Relaxed structures: MgTe2

In MgTe2, one Te atom in 16 was replaced by As or I. All runs used one cell of 24 atoms, in which the atoms and the lattice relaxed.

As substituting for Te in MgTe2 (Pa-3), 1 in 16, spin-polarized, relaxed in PBE (VASP):
{"group": "R3", "cell": {"a": 9.967, "c": 24.632}, "sites": [["As", "3a", 0, 0, 0.8069], ["Mg", "3a", 0, 0, 0.5003], ["Mg", "3a", 0, 0, 0.9999], ["Mg", "9b", 0.0188, 0.5118, 0.4983], ["Mg", "9b", 0.1677, 0.3357, 0.3336], ["Te", "3a", 0, 0, 0.1918], ["Te", "3a", 0, 0, 0.3049], ["Te", "3a", 0, 0, 0.7007], ["Te", "9b", 0.0137, 0.7561, 0.5648], ["Te", "9b", 0.016, 0.7577, 0.0645], ["Te", "9b", 0.0892, 0.41, 0.102], ["Te", "9b", 0.0903, 0.4085, 0.602]]}

I substituting for Te in MgTe2 (Pa-3), 1 in 16, spin-polarized, relaxed in PBE (VASP):
{"group": "R3", "cell": {"a": 10.033, "c": 24.877}, "sites": [["I", "3a", 0, 0, 0.1874], ["Mg", "3a", 0, 0, 0.4997], ["Mg", "3a", 0, 0, 0.9996], ["Mg", "9b", 0.0038, 0.5031, 0.0008], ["Mg", "9b", 0.0046, 0.4984, 0.4982], ["Te", "3a", 0, 0, 0.3195], ["Te", "3a", 0, 0, 0.6925], ["Te", "3a", 0, 0, 0.8048], ["Te", "9b", 0.0147, 0.2586, 0.064], ["Te", "9b", 0.0154, 0.2573, 0.565], ["Te", "9b", 0.0893, 0.6793, 0.6008], ["Te", "9b", 0.0897, 0.6845, 0.1035]]}
